Relaxed structures: C2N2Se2

In C2N2Se2, every Se atom was replaced by O, S or Te. Each began in the structure of C2N2Se2, and the atoms and the lattice relaxed within its symmetry.

C2N2Se2 (P212121), relaxed in rev-vdW-DF2 (VASP):
{"group": "P2_12_12_1", "cell": {"a": 4.857, "b": 6.431, "c": 15.562}, "sites": [["C", "4a", 0.1077, 0.2093, 0.2755], ["C", "4a", 0.1571, 0.0378, 0.9822], ["N", "4a", 0.0567, 0.6401, 0.2715], ["N", "4a", 0.1984, 0.9261, 0.5406], ["Se", "4a", 0.0744, 0.485, 0.6095], ["Se", "4a", 0.1443, 0.6615, 0.8495]]}

C2N2S2 (P212121), relaxed in rev-vdW-DF2 (VASP):
{"group": "P2_12_12_1", "cell": {"a": 5.387, "b": 6.336, "c": 13.258}, "sites": [["C", "4a", 0.0691, 0.2214, 0.2882], ["C", "4a", 0.1939, 0.0523, 0.987], ["N", "4a", 0.1083, 0.666, 0.2555], ["N", "4a", 0.1869, 0.8905, 0.5557], ["S", "4a", 0.0159, 0.9811, 0.8883], ["S", "4a", 0.1839, 0.6873, 0.8528]]}

C2N2Te2 (P212121), relaxed in rev-vdW-DF2 (VASP):
{"group": "P2_12_12_1", "cell": {"a": 5.068, "b": 6.51, "c": 16.838}, "sites": [["C", "4a", 0.1122, 0.2295, 0.2768], ["C", "4a", 0.136, 0.0392, 0.9855], ["N", "4a", 0.0437, 0.6552, 0.2658], ["N", "4a", 0.2233, 0.9319, 0.5396], ["Te", "4a", 0.1135, 0.487, 0.6096], ["Te", "4a", 0.1266, 0.6149, 0.8522]]}

C2N2S2 (P212121), held on the lattice of C2N2Se2, relaxed in rev-vdW-DF2 (VASP):
{"group": "P2_12_12_1", "cell": {"a": 4.857, "b": 6.431, "c": 15.564}, "sites": [["C", "4a", 0.11, 0.1853, 0.2813], ["C", "4a", 0.169, 0.0309, 0.9767], ["N", "4a", 0.0604, 0.6169, 0.2638], ["N", "4a", 0.1961, 0.9331, 0.5373], ["S", "4a", 0.0327, 0.4854, 0.6094], ["S", "4a", 0.1535, 0.7057, 0.8468]]}
